Rh4NiIn5 (P4/mmm)

The starting structure is a calculated one from the Alexandria database (agm003644369).

Structure relaxed by r2SCAN in our DFT code. Also run on that structure: the hybrid HSE06 (our DFT code). Relaxed separately: PBEsol (our DFT code) and the machine-learned potential MACE-MPA-0.

Computing times, on virtual CPUs of a shared AMD EPYC server
Method | k-points | One run
r2SCAN (our DFT code) | 10×10×2 | 75 s on 1 CPU
r2SCAN (VASP) | 10×10×2 | not given
PBEsol (our DFT code) | 10×10×2 | 45 s on 1 CPU
r2SCAN-L (VASP) | 10×10×2 | not given
r2SCAN+rVV10 (our DFT code) | 10×10×2 | 44 s on 1 CPU
HSE06 (our DFT code) | 10×10×2 | 44 s on 6 CPUs
MACE-MPA-0 | n/a | under 1 s on 1 CPU
One run is the wall time to compute the 10-atom cell from scratch, at fixed geometry with those k-points, plus any analysis of its bands, orbitals and charges, which differs between methods.

The properties listed below are for a state with no moment on Ni. HSE06 tends to make a metal's bands too wide and its moments too large, so a GGA is often nearer to measurement. The density of states is a broadened average over interpolated bands, and can be 20% or more from the value at the Fermi level itself.

The crystal is tetragonal (P4/mmm). Its primitive cell in POSCAR format:
Rh4NiIn5
1.0
3.1526 0 0
0 3.1526 0
0 0 16.2996
Ni Rh In
1 4 5
Direct
0 0 0
0 0 0.1967
0 0 0.8033
0 0 0.3991
0 0 0.6009
0.5 0.5 0.5
0.5 0.5 0.0944
0.5 0.5 0.9056
0.5 0.5 0.2973
0.5 0.5 0.7027

Formation energy (eV/atom): r2SCAN gives −0.429, PBEsol gives −0.365, MACE-MPA-0 gives −0.374
Volume per atom (Å³): r2SCAN gives 16.20, PBEsol gives 15.97, MACE-MPA-0 gives 16.70
Bulk modulus (GPa): PBEsol gives 166, MACE-MPA-0 gives 137
Density of states at E_F (states/eV per atom): r2SCAN gives 0.42, HSE06 gives 0.29, PBEsol gives 0.44
Shear modulus (GPa): PBEsol gives 56, MACE-MPA-0 gives 44
Debye temperature from elasticity (K): PBEsol gives 301, MACE-MPA-0 gives 269
Highest phonon at Γ (cm⁻¹): PBEsol gives 192, MACE-MPA-0 gives 175

It has no band gap in r2SCAN. It has none in HSE06 either.

At 0 K, PBEsol finds no imaginary vibration at the zone centre.